Relaxed structures: TiV2NbO8

Biaxial strain was applied to TiV2NbO8 in the (100) plane. Positive strain is tensile. Indices refer to the conventional cell of the ordered crystal (Cmmm). The atoms and the rest of the lattice relaxed, so that the only stress is the imposed one.

TiV2NbO8 (Cmmm), spin-polarized, unstable to distortion according to a learned potential, relaxed in r2SCAN:
{"group": "Cmmm", "cell": {"a": 6.522, "b": 6.548, "c": 5.919}, "sites": [["Nb", "2d", 0, 0, 0.5], ["O", "4g", 0.2003, 0.5, 0], ["O", "4h", 0.1938, 0.5, 0.5], ["O", "8n", 0, 0.1978, 0.2469], ["Ti", "2a", 0, 0, 0], ["V", "4l", 0, 0.5, 0.2386]]}

TiV2NbO8 (Cmmm), -1.2% biaxial strain in the (100) plane, spin-polarized, relaxed in r2SCAN:
{"group": "Cmmm", "cell": {"a": 6.469, "b": 6.548, "c": 5.848}, "sites": [["Nb", "2d", 0, 0, 0.5], ["O", "4i", 0, 0.2988, 0], ["O", "4j", 0, 0.3052, 0.5], ["O", "8o", 0.1991, 0, 0.2464], ["Ti", "2a", 0, 0, 0], ["V", "4l", 0, 0.5, 0.2384]]}

TiV2NbO8 (Cmmm), -1.2% biaxial strain in the (100) plane, spin-polarized, relaxed in PBEsol:
{"group": "Cmmm", "cell": {"a": 6.454, "b": 6.541, "c": 5.793}, "sites": [["Nb", "2d", 0, 0, 0.5], ["O", "4i", 0, 0.2999, 0], ["O", "4j", 0, 0.308, 0.5], ["O", "8o", 0.2015, 0, 0.2466], ["Ti", "2a", 0, 0, 0], ["V", "4l", 0, 0.5, 0.2381]]}

TiV2NbO8 (Cmmm), +1.2% biaxial strain in the (100) plane, spin-polarized, relaxed in r2SCAN:
{"group": "Cmmm", "cell": {"a": 6.497, "b": 6.626, "c": 5.99}, "sites": [["Nb", "2d", 0, 0, 0.5], ["O", "4g", 0.1994, 0.5, 0], ["O", "4h", 0.1929, 0.5, 0.5], ["O", "8n", 0, 0.1964, 0.2475], ["Ti", "2a", 0, 0, 0], ["V", "4l", 0, 0.5, 0.2388]]}

TiV2NbO8 (Cmmm), +1.2% biaxial strain in the (100) plane, spin-polarized, relaxed in PBEsol:
{"group": "Cmmm", "cell": {"a": 6.482, "b": 6.611, "c": 5.933}, "sites": [["Nb", "2d", 0, 0, 0.5], ["O", "4g", 0.1979, 0.5, 0], ["O", "4h", 0.1897, 0.5, 0.5], ["O", "8n", 0, 0.1976, 0.2478], ["Ti", "2a", 0, 0, 0], ["V", "4l", 0, 0.5, 0.239]]}

TiV2NbO8 (Cmmm), +2.4% biaxial strain in the (100) plane, spin-polarized, relaxed in r2SCAN:
{"group": "Cmmm", "cell": {"a": 6.471, "b": 6.705, "c": 6.061}, "sites": [["Nb", "2d", 0, 0, 0.5], ["O", "4g", 0.1986, 0.5, 0], ["O", "4h", 0.1919, 0.5, 0.5], ["O", "8n", 0, 0.195, 0.248], ["Ti", "2a", 0, 0, 0], ["V", "4l", 0, 0.5, 0.239]]}

TiV2NbO8 (Cmmm), +2.4% biaxial strain in the (100) plane, spin-polarized, relaxed in PBEsol:
{"group": "Cmmm", "cell": {"a": 6.453, "b": 6.689, "c": 6.004}, "sites": [["Nb", "2d", 0, 0, 0.5], ["O", "4g", 0.1967, 0.5, 0], ["O", "4h", 0.1885, 0.5, 0.5], ["O", "8n", 0, 0.1957, 0.2484], ["Ti", "2a", 0, 0, 0], ["V", "4l", 0, 0.5, 0.2395]]}

TiV2NbO8 (Cmmm), +2.4% biaxial strain in the (100) plane, other dimensions held, spin-polarized, relaxed in r2SCAN:
{"group": "Cmmm", "cell": {"a": 6.522, "b": 6.705, "c": 6.061}, "sites": [["Nb", "2d", 0, 0, 0.5], ["O", "4g", 0.1986, 0.5, 0], ["O", "4h", 0.1926, 0.5, 0.5], ["O", "8n", 0, 0.1948, 0.2479], ["Ti", "2a", 0, 0, 0], ["V", "4l", 0, 0.5, 0.2388]]}

TiV2NbO8 (Cmmm), +2.4% biaxial strain in the (100) plane, other dimensions held, spin-polarized, relaxed in PBEsol:
{"group": "Cmmm", "cell": {"a": 6.511, "b": 6.689, "c": 6.004}, "sites": [["Nb", "2d", 0, 0, 0.5], ["O", "4g", 0.1966, 0.5, 0], ["O", "4h", 0.1891, 0.5, 0.5], ["O", "8n", 0, 0.1954, 0.2483], ["Ti", "2a", 0, 0, 0], ["V", "4l", 0, 0.5, 0.2393]]}
